Relaxed structures: Rb2HfClBr5

In Rb2HfClBr5, every Rb atom was replaced by K or Cs. Each began in the structure of Rb2HfClBr5, and the atoms and the lattice relaxed within its symmetry.

Rb2HfClBr5 (I4mm), relaxed in HSE06 (VASP):
{"group": "I4mm", "cell": {"a": 7.672, "c": 10.71}, "sites": [["Br", "2a", 0, 0, 0.508], ["Br", "8c", 0.2403, 0.2403, 0.7495], ["Cl", "2a", 0, 0, 0.9776], ["Hf", "2a", 0, 0, 0.7516], ["Rb", "4b", 0, 0.5, 0.4996]]}

Rb2HfClBr5 (I4mm), relaxed in PBEsol (ABINIT):
{"group": "I4mm", "cell": {"a": 7.493, "c": 10.432}, "sites": [["Br", "2a", 0, 0, 0.5027], ["Br", "8c", 0.2453, 0.2453, 0.7493], ["Cl", "2a", 0, 0, 0.9843], ["Hf", "2a", 0, 0, 0.752], ["Rb", "4b", 0, 0.5, 0.499]]}

Rb2HfClBr5 (I4mm), relaxed in r2SCAN (VASP):
{"group": "I4mm", "cell": {"a": 7.569, "c": 10.539}, "sites": [["Br", "2a", 0, 0, 0.5042], ["Br", "8c", 0.2438, 0.2438, 0.7494], ["Cl", "2a", 0, 0, 0.9819], ["Hf", "2a", 0, 0, 0.7517], ["Rb", "4b", 0, 0.5, 0.4995]]}

Rb2HfClBr5 (I4mm), relaxed in WC (GPAW):
{"group": "I4mm", "cell": {"a": 7.499, "c": 10.477}, "sites": [["Br", "2a", 0, 0, 0.5028], ["Br", "8c", 0.2457, 0.2457, 0.7494], ["Cl", "2a", 0, 0, 0.9831], ["Hf", "2a", 0, 0, 0.7516], ["Rb", "4b", 0, 0.5, 0.4995]]}

K2HfClBr5 (I4mm), unstable to distortion according to a learned potential, relaxed in PBEsol (ABINIT):
{"group": "I4mm", "cell": {"a": 7.428, "c": 10.27}, "sites": [["Br", "2a", 0, 0, 0.4992], ["Br", "8c", 0.2472, 0.2472, 0.7489], ["Cl", "2a", 0, 0, 0.987], ["Hf", "2a", 0, 0, 0.7516], ["K", "4b", 0, 0.5, 0.0003]]}

K2HfClBr5 (I4mm), unstable to distortion according to a learned potential, relaxed in r2SCAN (VASP):
{"group": "I4mm", "cell": {"a": 7.506, "c": 10.336}, "sites": [["Br", "2a", 0, 0, 0.5004], ["Br", "8c", 0.2456, 0.2456, 0.7491], ["Cl", "2a", 0, 0, 0.9862], ["Hf", "2a", 0, 0, 0.7519], ["K", "4b", 0, 0.5, 0.4997]]}

Cs2HfClBr5 (I4mm), relaxed in PBEsol (ABINIT):
{"group": "I4mm", "cell": {"a": 7.591, "c": 10.762}, "sites": [["Br", "2a", 0, 0, 0.5088], ["Br", "8c", 0.2424, 0.2424, 0.7496], ["Cl", "2a", 0, 0, 0.9763], ["Cs", "4b", 0, 0.5, 0.4999], ["Hf", "2a", 0, 0, 0.7511]]}

Cs2HfClBr5 (I4mm), relaxed in WC (GPAW):
{"group": "I4mm", "cell": {"a": 7.607, "c": 10.748}, "sites": [["Br", "2a", 0, 0, 0.5081], ["Br", "8c", 0.2424, 0.2424, 0.7496], ["Cl", "2a", 0, 0, 0.9773], ["Cs", "4b", 0, 0.5, 0.4995], ["Hf", "2a", 0, 0, 0.7513]]}

K2HfClBr5 (I4mm), held on the lattice of Rb2HfClBr5, relaxed in HSE06 (VASP):
{"group": "I4mm", "cell": {"a": 7.675, "c": 10.717}, "sites": [["Br", "2a", 0, 0, 0.508], ["Br", "8c", 0.2403, 0.2403, 0.7492], ["Cl", "2a", 0, 0, 0.9774], ["Hf", "2a", 0, 0, 0.7516], ["K", "4b", 0, 0.5, 0.0003]]}

K2HfClBr5 (I4mm), held on the lattice of Rb2HfClBr5, relaxed in PBEsol (ABINIT):
{"group": "I4mm", "cell": {"a": 7.495, "c": 10.429}, "sites": [["Br", "2a", 0, 0, 0.5029], ["Br", "8c", 0.2454, 0.2454, 0.7496], ["Cl", "2a", 0, 0, 0.9846], ["Hf", "2a", 0, 0, 0.7523], ["K", "4b", 0, 0.5, 0.4981]]}

K2HfClBr5 (I4mm), held on the lattice of Rb2HfClBr5, relaxed in r2SCAN (VASP):
{"group": "I4mm", "cell": {"a": 7.569, "c": 10.54}, "sites": [["Br", "2a", 0, 0, 0.5041], ["Br", "8c", 0.2439, 0.2439, 0.7492], ["Cl", "2a", 0, 0, 0.9819], ["Hf", "2a", 0, 0, 0.7518], ["K", "4b", 0, 0.5, 0.4999]]}
